MgTeSe4 (P2/c)

This crystal was derived from MgMoO4 (P2/c) by replacing O by Se, then replacing Mo by Te.

How was it computed?
r2SCAN: meta-GGA DFT (our DFT code), gave the structure
HSE06: hybrid DFT (our DFT code), relaxed for itself
PBEsol: plane-wave DFT (our DFT code), relaxed for itself
PET-OMat-S: machine-learned potential, relaxed for itself

Computing times, on virtual CPUs of a shared AMD EPYC server
Method | k-points | One run
r2SCAN (our DFT code) | 6×4×5 | 96 s on 2 CPUs
PBEsol (our DFT code) | 6×4×5 | 84 s on 1 CPU
LAK (VASP) | 6×4×5 | not given
HSE06 (our DFT code) | 6×4×5 | 1.8 min on 8 CPUs
PET-OMat-S | n/a | under 1 s on 1 CPU
One run is the wall time to compute the 12-atom cell from scratch, at fixed geometry with those k-points, plus any analysis of its bands, orbitals and charges, which differs between methods.

HSE06 tends to make a metal's bands too wide and its moments too large, so a GGA is often nearer to measurement. The density of states is a broadened average over interpolated bands, and can be 20% or more from the value at the Fermi level itself.

What does the calculation predict?
Property | r2SCAN | HSE06 | PBEsol | PET-OMat-S
Formation energy (eV/atom) | −0.309 | −0.254 | −0.254 | −0.263
Volume per atom (Å³) | 27.29 | 26.96 | 26.14 | 27.78
Bulk modulus (GPa) | n/a | n/a | 40 | n/a
Density of states within 0.4 eV of E_F (states/eV per atom) | 0.41 | 0.27 | 0.44 | n/a
Shear modulus (GPa) | n/a | n/a | 11 | n/a
Debye temperature from elasticity (K) | n/a | n/a | 166 | n/a
Highest phonon at Γ (cm⁻¹) | 267 | n/a | 270 | 261

It has no band gap in r2SCAN, and the states at the Fermi level are mainly Se p. It has none in HSE06 either. VdW-DF2 in the program VASP disagrees on the volume per atom, giving 30.33 Å³.

What is known of its stability?
At 0 K, r2SCAN finds no imaginary vibration at the zone centre, though PET-OMat-S finds almost no stiffness against one strain.

Where are the atoms?
{"space_group": "P2/c (No. 13)", "abc_angstrom": [5.824, 7.79, 7.258], "angles": [90, 96.02, 90], "sites": [["Se", "4g", 0.2464, 0.0735, 0.0685], ["Se", "4g", 0.1711, 0.5736, 0.043], ["Mg", "2e", 0, 0.1666, 0.75], ["Te", "2f", 0.5, 0.2948, 0.25]]}